Trigonal Ti7NbN8 from first principles

The starting structure is that of TiN (Fm-3m), with 1/8 of the Ti replaced by Nb in one ordered arrangement.

The geometry is from r2SCAN (our DFT code, 500 eV cutoff) under symmetry constraints. Values from the machine-learned potential PET-OMat-S and the hybrid HSE06 (our DFT code) follow a separate relaxation.

Computing times, on virtual CPUs of a shared AMD EPYC server
Method | k-points | One run
r2SCAN (our DFT code) | 12×12×12 | 90 s on 4 CPUs
r2SCAN (VASP) | 12×12×12 | not given
MS-PBEl (VASP) | 12×12×12 | not given
r2SCAN+D3(BJ) (our DFT code) | 12×12×12 | 80 s on 2 CPUs
HSE06 (our DFT code) | 11×11×11 | 77 s on 16 CPUs
PET-OMat-S | n/a | under 1 s on 1 CPU
One run is the wall time to compute the 16-atom cell from scratch, at fixed geometry with those k-points, plus any analysis of its bands, orbitals and charges, which differs between methods.

HSE06 tends to make a metal's bands too wide and its moments too large, so a GGA is often nearer to measurement. The density of states is a broadened average over interpolated bands, and can be 20% or more from the value at the Fermi level itself.

The crystal is trigonal (R-3m). Its primitive cell in POSCAR format:
Ti7NbN8
1.0
1.5014 2.6004 0
-1.5014 2.6004 0
0 -1.7336 19.7433
N Ti Nb
8 7 1
Direct
0.4363 0.4363 0.3089
0.8103 0.8103 0.4308
0.1897 0.1897 0.5692
0.5637 0.5637 0.6911
0.9383 0.9383 0.8149
0.3127 0.3127 0.9382
0.6873 0.6873 0.0618
0.0617 0.0617 0.1851
0.7489 0.7489 0.2467
0.1236 0.1236 0.3708
0.8764 0.8764 0.6292
0.2511 0.2511 0.7533
0.6255 0.6255 0.8766
0 0 0
0.3745 0.3745 0.1234
0.5 0.5 0.5

At 0 K, PET-OMat-S finds it unstable, with imaginary vibration in a supercell of 64 atoms (down to 179i cm⁻¹).

Property | r2SCAN | PET-OMat-S | HSE06
Formation energy (eV/atom) | −1.849 | −1.677 | −1.743
Bulk modulus (GPa) | n/a | 277 | n/a
Density of states within 0.4 eV of E_F (states/eV per atom) | 0.41 | n/a | 0.33